Relaxed structures: W2S3Se

One point defect at a time was put into W2S3Se: S vacancy (site 1 of 3); O interstitial. The perfect cell has 24 atoms. Its lattice was held, and the atoms relaxed.

A neutral S vacancy (site 1 of 3) in W2S3Se (Imm2), 24-atom cell, relaxed in r2SCAN+D3(BJ):
23
Lattice="3.1983 0 5.5376 3.1983 0 -5.5376 1.5992 12.6175 -2.7688" pbc="T T T"
S 4.797 11.046 -6.481
W 4.797 12.603 -4.662
S 4.798 4.782 -4.562
S 4.798 7.863 -4.608
S 3.198 1.544 -3.712
W 3.161 6.322 -3.694
Se 3.194 10.911 -3.709
Se 6.4 10.911 -3.709
S 3.226 4.784 -1.844
S 6.369 4.784 -1.844
S 3.19 7.866 -1.817
S 6.406 7.866 -1.817
W 3.198 12.603 -1.836
W 6.397 12.604 -1.836
Se 1.6 1.68 -0.938
Se 4.796 1.68 -0.937
W 1.599 6.319 -0.903
W 4.798 6.32 -0.858
S 4.797 11.048 -0.943
S 4.798 4.761 0.946
W 4.797 12.608 0.874
S 3.198 1.546 1.823
W 3.236 6.322 1.844

A neutral S vacancy (site 1 of 3) in W2S3Se (Imm2), 24-atom cell, relaxed in rVV10:
23
Lattice="3.2471 0 5.62 3.2471 0 -5.62 1.6235 12.6952 -2.81" pbc="T T T"
S 4.87 11.098 -6.577
S 4.871 7.929 -4.677
W 4.87 12.678 -4.732
S 4.871 4.801 -4.631
S 3.247 1.566 -3.767
W 3.207 6.365 -3.751
Se 3.242 10.952 -3.764
Se 6.498 10.952 -3.763
S 3.274 4.804 -1.871
S 6.468 4.804 -1.871
W 3.246 12.679 -1.861
W 6.494 12.679 -1.861
S 3.239 7.932 -1.845
S 6.503 7.932 -1.845
Se 1.624 1.712 -0.951
Se 4.869 1.712 -0.95
S 4.87 11.099 -0.957
W 1.624 6.363 -0.917
W 4.871 6.364 -0.868
W 4.87 12.683 0.887
S 4.871 4.777 0.96
S 3.247 1.568 1.851
W 3.288 6.365 1.869

A neutral S vacancy (site 1 of 3) in W2S3Se (Imm2), 24-atom cell, relaxed in r2SCAN+rVV10:
23
Lattice="3.2006 0 5.5405 3.2006 0 -5.5405 1.6003 12.6905 -2.7702" pbc="T T T"
S 4.801 11.117 -6.485
W 4.801 12.676 -4.664
S 4.801 4.816 -4.564
S 4.801 7.901 -4.61
S 3.201 1.546 -3.714
W 3.163 6.358 -3.695
Se 3.197 10.983 -3.711
Se 6.405 10.983 -3.711
S 3.228 4.818 -1.845
S 6.374 4.818 -1.845
S 3.192 7.904 -1.818
S 6.41 7.904 -1.818
W 3.2 12.676 -1.837
W 6.401 12.677 -1.837
Se 1.601 1.682 -0.938
Se 4.8 1.681 -0.938
W 1.6 6.355 -0.904
W 4.801 6.356 -0.858
S 4.801 11.119 -0.943
S 4.801 4.795 0.946
W 4.801 12.681 0.875
S 3.2 1.547 1.824
W 3.238 6.358 1.845

A neutral O interstitial in W2S3Se (Imm2), 24-atom cell, relaxed in r2SCAN+D3(BJ):
25
Lattice="3.1983 0 5.5376 3.1983 0 -5.5376 1.5992 12.6175 -2.7688" pbc="T T T"
S 4.739 10.927 -6.506
W 4.742 12.48 -4.688
S 4.742 4.846 -4.593
S 4.742 7.97 -4.624
S 3.157 1.409 -3.732
W 3.18 6.431 -3.653
Se 3.142 10.8 -3.732
Se 6.342 10.803 -3.728
W 3.143 12.476 -1.859
W 6.341 12.49 -1.858
S 3.146 4.844 -1.835
S 6.338 4.844 -1.834
S 3.128 7.972 -1.815
S 6.356 7.972 -1.815
Se 4.742 1.547 -0.978
Se 1.544 1.563 -0.962
S 4.745 10.926 -0.968
W 1.544 6.393 -0.908
W 4.742 6.421 -0.947
W 4.742 12.481 0.849
S 4.742 7.937 0.935
O 4.742 3.553 0.993
S 4.742 5.018 0.952
S 3.128 1.409 1.805
W 3.106 6.431 1.884

A neutral O interstitial in W2S3Se (Imm2), 24-atom cell, relaxed in rVV10:
25
Lattice="3.2471 0 5.62 3.2471 0 -5.62 1.6235 12.6952 -2.81" pbc="T T T"
S 4.811 10.986 -6.605
W 4.814 12.564 -4.761
S 4.815 4.856 -4.659
S 4.815 8.028 -4.693
S 3.207 1.438 -3.79
Se 3.19 10.851 -3.789
Se 6.438 10.855 -3.785
W 3.231 6.467 -3.705
S 3.195 4.854 -1.861
S 6.434 4.854 -1.861
W 3.191 12.559 -1.887
W 6.438 12.573 -1.886
S 3.177 8.031 -1.84
S 6.453 8.03 -1.84
Se 1.567 1.605 -0.977
Se 4.814 1.586 -0.994
W 4.815 6.456 -0.962
S 4.817 10.985 -0.985
W 1.568 6.425 -0.921
W 4.814 12.565 0.859
O 4.815 3.549 1.014
S 4.815 5.038 0.968
S 4.815 7.993 0.95
S 3.174 1.438 1.83
W 3.151 6.467 1.915

A neutral O interstitial in W2S3Se (Imm2), 24-atom cell, relaxed in r2SCAN+rVV10:
25
Lattice="3.2006 0 5.5405 3.2006 0 -5.5405 1.6003 12.6905 -2.7702" pbc="T T T"
S 4.743 10.996 -6.509
W 4.746 12.551 -4.691
S 4.746 4.882 -4.595
S 4.746 8.01 -4.626
S 3.158 1.41 -3.734
W 3.182 6.468 -3.655
Se 3.144 10.869 -3.734
Se 6.346 10.872 -3.73
W 3.145 12.547 -1.86
W 6.346 12.561 -1.859
S 3.148 4.88 -1.835
S 6.343 4.88 -1.835
S 3.131 8.012 -1.816
S 6.36 8.012 -1.816
Se 4.745 1.548 -0.977
Se 1.545 1.563 -0.962
S 4.748 10.995 -0.968
W 1.545 6.431 -0.909
W 4.746 6.458 -0.946
W 4.745 12.552 0.85
S 4.746 7.977 0.936
O 4.746 3.582 0.991
S 4.746 5.05 0.952
S 3.132 1.41 1.806
W 3.109 6.468 1.885
